Computed properties of Tl3SeF (P21/m)

The starting structure is a calculated one from the Alexandria database (agm003705214).

How was it computed?
The geometry is from r2SCAN (VASP, 520 eV cutoff) under symmetry constraints. Single-point runs followed with the hybrid HSE06 (VASP). Values from PBEsol (GPAW) follow a separate relaxation.

Computing times, on virtual CPUs of a shared Intel Xeon server
Method | k-points | One run
r2SCAN (VASP) | 3×6×3 | not given
r2SCAN (GPAW) | 3×6×3 | 12 min on 8 CPUs
PBEsol (GPAW) | 3×6×3 | 3.6 min on 2 CPUs
HSE06 (VASP) | 2×3×2 | not given
HSEsol (VASP) | 2×3×2 | not given
One run is the wall time to compute the 10-atom cell from scratch, at fixed geometry with those k-points, plus any analysis of its bands, orbitals and charges, which differs between methods.

Spin-orbit coupling is left out of the properties listed below, though the crystal holds Tl.

What does the calculation predict?
Property | Method and value
Band gap (eV) | r2SCAN gives 0.66, HSE06 gives 0.79, PBEsol gives 0.00
Formation energy (eV/atom) | r2SCAN gives −0.983, PBEsol gives −0.793
Volume per atom (Å³) | r2SCAN gives 29.00, PBEsol gives 27.01
Bulk modulus (GPa) | PBEsol gives 17
Harmonic-mean electron mass (m_e) | r2SCAN gives 0.278
Harmonic-mean hole mass (m_e) | r2SCAN gives 0.55

In r2SCAN the gap is indirect; the valence edge is mainly Se p and Tl s; the conduction edge is mainly Tl p.

What is known of its stability?
At 0 K, PBEsol finds no imaginary vibration at the zone centre.

Where are the atoms?
The crystal is monoclinic (P21/m). Its primitive cell in extended XYZ format, in Å:
10
Lattice="7.7514 0 -0.0734 0 4.2665 0 -0.8815 0 8.7762" pbc="T T T"
F 2.723 3.2 3.596
F 4.147 1.067 5.107
Se 1.045 3.2 7.989
Se 5.825 1.067 0.714
Tl -0.029 3.2 1.764
Tl 6.899 1.067 6.939
Tl 4.001 3.2 7.375
Tl 2.869 1.067 1.328
Tl 5.092 3.2 3.997
Tl 1.778 1.067 4.705